Crystal record: Ba3ZnP2Te (P4/mmm)

This crystal was built from Ba3ZnP2S (P4/mmm; itself made from Ba3ZnN2O by substitution) by replacing S by Te.

PBE: plane-wave DFT (Quantum ESPRESSO), gave the structure
HSE06@PBE: hybrid DFT (GPAW), at the PBE geometry
MACE-MPA-0: machine-learned potential, relaxed for itself
PBEsol: plane-wave DFT (VASP), at the PBE geometry

Computing times, on virtual CPUs of a shared server
Method | k-points | One run
PBE (Quantum ESPRESSO) | 6×6×3 | 2.7 min on 6 CPUs
PBEsol (VASP) | 6×6×3 | not given
revTPSS (VASP) | 6×6×3 | not given
HSE06@PBE (GPAW) | 3×3×2 | not given
MACE-MPA-0 | n/a | 1.7 s on 1 CPU
One run is the wall time to compute the 7-atom cell from scratch, at fixed geometry with those k-points, plus any analysis of its bands, orbitals and charges, which differs between methods.

The HSE06@PBE k-mesh misses a band edge, which was reached by a step of 0.27 eV along the PBE bands. Spin-orbit coupling is left out of the properties listed below, though the crystal holds Te. The formation energy's elemental references include orthorhombic P.

data_Ba3ZnP2Te
_symmetry_space_group_name_H-M 'P4/mmm'
_symmetry_Int_Tables_number 123
_cell_length_a 4.786
_cell_length_b 4.786
_cell_length_c 11.202
_cell_angle_alpha 90
_cell_angle_beta 90
_cell_angle_gamma 90
loop_
_atom_site_label
_atom_site_fract_x
_atom_site_fract_y
_atom_site_fract_z
P1 0.5 0.5 0.199
Te1 0 0 0.5
Zn1 0.5 0.5 0
Ba1 0 0 0.199
Ba2 0.5 0.5 0.5

At 0 K, MACE-MPA-0 finds no imaginary vibration in a supercell of 28 atoms.

Band gap (eV): PBE gives 0.31, HSE06@PBE gives 0.89, PBEsol gives 0.16
Formation energy (eV/atom): PBE gives −1.119, MACE-MPA-0 gives −1.092
Volume per atom (Å³): PBE gives 36.66, MACE-MPA-0 gives 36.97
Bulk modulus (GPa): MACE-MPA-0 gives 34

In PBE the gap is indirect; the valence edge is mainly P p; the conduction edge is mainly Ba d. Local-orbital LDA in the program SIESTA disagrees on the volume per atom, giving 33.67 Å³.